Relaxed structures: SrMoO4

Films of SrMoO4 with (100) faces were cut to different thicknesses. Each has the bulk's composition, and bare surfaces. Indices refer to the conventional cell of the ordered crystal (Cmcm). The in-plane lattice was held at the bulk's, and all atoms relaxed.

SrMoO4 (Cmcm), relaxed in HSE06:
{"group": "Cmcm", "cell": {"a": 7.687, "b": 6.846, "c": 7.683}, "sites": [["Mo", "4c", 0, 0.3634, 0.75], ["O", "8f", 0, 0.2077, 0.5685], ["O", "8g", 0.1825, 0.4828, 0.25], ["Sr", "4c", 0, 0.1263, 0.25]]}

The (100) surface of SrMoO4 (Cmcm), 3.8 Å film, relaxed in HSE06:
12
Lattice="7.6849 0 0 0 6.8389 0 0 0 15.8234" pbc="T T F"
O 1.921 0.169 6.576
O 5.764 6.67 6.576
Mo 5.764 0.937 7.912
O 4.383 2.067 7.912
O 7.145 2.067 7.912
Sr 1.921 2.373 7.912
Sr 5.764 4.466 7.912
O 0.54 4.772 7.912
O 3.302 4.772 7.912
Mo 1.921 5.902 7.912
O 1.921 0.169 9.247
O 5.764 6.67 9.247

The (100) surface of SrMoO4 (Cmcm), 3.8 Å film, relaxed in PBEsol:
12
Lattice="7.6435 0 0 0 6.7379 0 0 0 15.8234" pbc="T T F"
O 1.911 0.228 6.566
O 5.733 6.51 6.566
Mo 5.733 0.889 7.912
O 4.348 2.035 7.912
O 7.117 2.035 7.912
Sr 1.911 2.385 7.912
Sr 5.733 4.353 7.912
O 0.526 4.703 7.912
O 3.296 4.703 7.912
Mo 1.911 5.849 7.912
O 1.911 0.228 9.258
O 5.733 6.51 9.258

The (100) surface of SrMoO4 (Cmcm), 3.8 Å film, relaxed in r2SCAN:
12
Lattice="7.67 0 0 0 6.7903 0 0 0 15.8234" pbc="T T F"
O 1.918 0.214 6.565
O 5.753 6.576 6.565
Mo 5.753 0.897 7.912
O 4.368 2.044 7.912
O 7.137 2.044 7.912
Sr 1.918 2.406 7.912
Sr 5.753 4.384 7.912
O 0.533 4.746 7.912
O 3.302 4.746 7.912
Mo 1.918 5.893 7.912
O 1.918 0.214 9.258
O 5.753 6.576 9.258

The (100) surface of SrMoO4 (Cmcm), 7.6 Å film, relaxed in HSE06:
24
Lattice="7.6849 0 0 0 6.8389 0 0 0 19.6246" pbc="T T F"
O 1.921 0.279 6.604
O 5.764 6.56 6.604
O 4.38 2.046 7.697
O 7.148 2.046 7.697
O 0.537 4.793 7.697
O 3.305 4.793 7.697
Mo 5.764 0.953 7.809
Mo 1.921 5.886 7.809
Sr 1.921 2.474 7.952
Sr 5.764 4.365 7.952
O 5.764 0.048 9.328
O 1.921 6.791 9.328
O 1.921 3.371 10.296
O 5.764 3.468 10.296
Sr 5.764 0.945 11.673
Sr 1.921 5.894 11.673
Mo 1.921 2.466 11.815
Mo 5.764 4.373 11.815
O 0.537 1.374 11.928
O 3.305 1.374 11.928
O 4.38 5.465 11.928
O 7.148 5.465 11.928
O 5.764 3.14 13.021
O 1.921 3.699 13.021

The (100) surface of SrMoO4 (Cmcm), 7.6 Å film, relaxed in PBEsol:
24
Lattice="7.6435 0 0 0 6.7379 0 0 0 19.6246" pbc="T T F"
O 1.911 0.316 6.589
O 5.733 6.422 6.589
O 4.341 2.009 7.727
O 7.124 2.009 7.727
O 0.52 4.729 7.727
O 3.302 4.729 7.727
Mo 5.733 0.903 7.828
Mo 1.911 5.835 7.828
Sr 1.911 2.466 7.986
Sr 5.733 4.271 7.986
O 1.911 0.054 9.335
O 5.733 6.684 9.335
O 5.733 3.315 10.29
O 1.911 3.423 10.29
Sr 5.733 0.903 11.638
Sr 1.911 5.835 11.638
Mo 1.911 2.466 11.797
Mo 5.733 4.272 11.797
O 0.52 1.36 11.898
O 3.302 1.36 11.898
O 4.341 5.378 11.898
O 7.124 5.378 11.898
O 5.733 3.053 13.035
O 1.911 3.685 13.035

The (100) surface of SrMoO4 (Cmcm), 7.6 Å film, relaxed in r2SCAN:
24
Lattice="7.67 0 0 0 6.7903 0 0 0 19.6246" pbc="T T F"
O 1.918 0.302 6.581
O 5.753 6.488 6.581
O 4.362 2.016 7.724
O 7.143 2.016 7.724
O 0.527 4.774 7.724
O 3.308 4.774 7.724
Mo 5.753 0.91 7.822
Mo 1.918 5.881 7.822
Sr 1.918 2.485 7.973
Sr 5.753 4.305 7.973
O 1.918 0.049 9.326
O 5.753 6.742 9.326
O 5.753 3.346 10.298
O 1.918 3.444 10.298
Sr 5.753 0.91 11.652
Sr 1.918 5.88 11.652
Mo 1.918 2.485 11.803
Mo 5.753 4.305 11.803
O 0.527 1.379 11.901
O 3.308 1.379 11.901
O 4.362 5.411 11.901
O 7.143 5.411 11.901
O 5.753 3.093 13.044
O 1.918 3.697 13.044

The (100) surface of SrMoO4 (Cmcm), 11.4 Å film, relaxed in HSE06:
36
Lattice="7.6849 0 0 0 6.8389 0 0 0 23.4259" pbc="T T F"
O 1.921 0.28 6.587
O 5.764 6.559 6.587
O 4.38 2.041 7.692
O 7.148 2.041 7.692
O 0.537 4.798 7.692
O 3.305 4.798 7.692
Mo 5.764 0.944 7.803
Mo 1.921 5.895 7.803
Sr 1.921 2.484 7.923
Sr 5.764 4.354 7.923
O 5.764 0.017 9.304
O 1.921 6.822 9.304
O 5.764 3.322 10.3
O 1.921 3.517 10.3
Sr 5.764 0.883 11.713
O 0.528 1.414 11.713
O 3.315 1.414 11.713
Mo 1.921 2.474 11.713
Mo 5.764 4.365 11.713
O 4.37 5.425 11.713
O 7.157 5.425 11.713
Sr 1.921 5.956 11.713
O 5.764 3.322 13.126
O 1.921 3.517 13.126
O 5.764 0.017 14.122
O 1.921 6.822 14.122
Sr 1.921 2.484 15.503
Sr 5.764 4.354 15.503
Mo 5.764 0.944 15.623
Mo 1.921 5.895 15.623
O 4.38 2.041 15.734
O 7.148 2.041 15.734
O 0.537 4.798 15.734
O 3.305 4.798 15.734
O 1.921 0.28 16.839
O 5.764 6.559 16.839

The (100) surface of SrMoO4 (Cmcm), 11.4 Å film, relaxed in PBEsol:
36
Lattice="7.6435 0 0 0 6.7379 0 0 0 23.4259" pbc="T T F"
O 1.911 0.315 6.601
O 5.733 6.423 6.601
O 4.341 2.006 7.742
O 7.124 2.006 7.742
O 0.52 4.732 7.742
O 3.302 4.732 7.742
Mo 5.733 0.897 7.847
Mo 1.911 5.841 7.847
Sr 1.911 2.472 7.972
Sr 5.733 4.266 7.972
O 1.911 0.075 9.341
O 5.733 6.663 9.341
O 5.733 3.199 10.295
O 1.911 3.539 10.295
Sr 5.733 0.839 11.713
O 0.507 1.408 11.713
O 3.314 1.408 11.713
Mo 1.911 2.477 11.713
Mo 5.733 4.26 11.713
O 4.329 5.33 11.713
O 7.136 5.33 11.713
Sr 1.911 5.899 11.713
O 5.733 3.199 13.13
O 1.911 3.539 13.13
O 1.911 0.075 14.085
O 5.733 6.663 14.085
Sr 1.911 2.472 15.454
Sr 5.733 4.266 15.454
Mo 5.733 0.897 15.578
Mo 1.911 5.841 15.578
O 4.341 2.006 15.684
O 7.124 2.006 15.684
O 0.52 4.732 15.684
O 3.302 4.732 15.684
O 1.911 0.315 16.825
O 5.733 6.423 16.825

The (100) surface of SrMoO4 (Cmcm), 11.4 Å film, relaxed in r2SCAN:
36
Lattice="7.67 0 0 0 6.7903 0 0 0 23.4259" pbc="T T F"
O 1.918 0.301 6.583
O 5.753 6.489 6.583
O 4.362 2.014 7.729
O 7.143 2.014 7.729
O 0.527 4.777 7.729
O 3.308 4.777 7.729
Mo 5.753 0.904 7.831
Mo 1.918 5.886 7.831
Sr 1.918 2.49 7.951
Sr 5.753 4.3 7.951
O 1.918 0.069 9.323
O 5.753 6.721 9.323
O 5.753 3.232 10.296
O 1.918 3.559 10.296
Sr 5.753 0.849 11.713
O 0.515 1.429 11.713
O 3.32 1.429 11.713
Mo 1.918 2.498 11.713
Mo 5.753 4.292 11.713
O 4.35 5.361 11.713
O 7.155 5.361 11.713
Sr 1.918 5.941 11.713
O 5.753 3.232 13.13
O 1.918 3.559 13.13
O 1.918 0.069 14.103
O 5.753 6.721 14.103
Sr 1.918 2.49 15.475
Sr 5.753 4.3 15.475
Mo 5.753 0.904 15.594
Mo 1.918 5.886 15.594
O 4.362 2.014 15.696
O 7.143 2.014 15.696
O 0.527 4.777 15.696
O 3.308 4.777 15.696
O 1.918 0.301 16.843
O 5.753 6.489 16.843
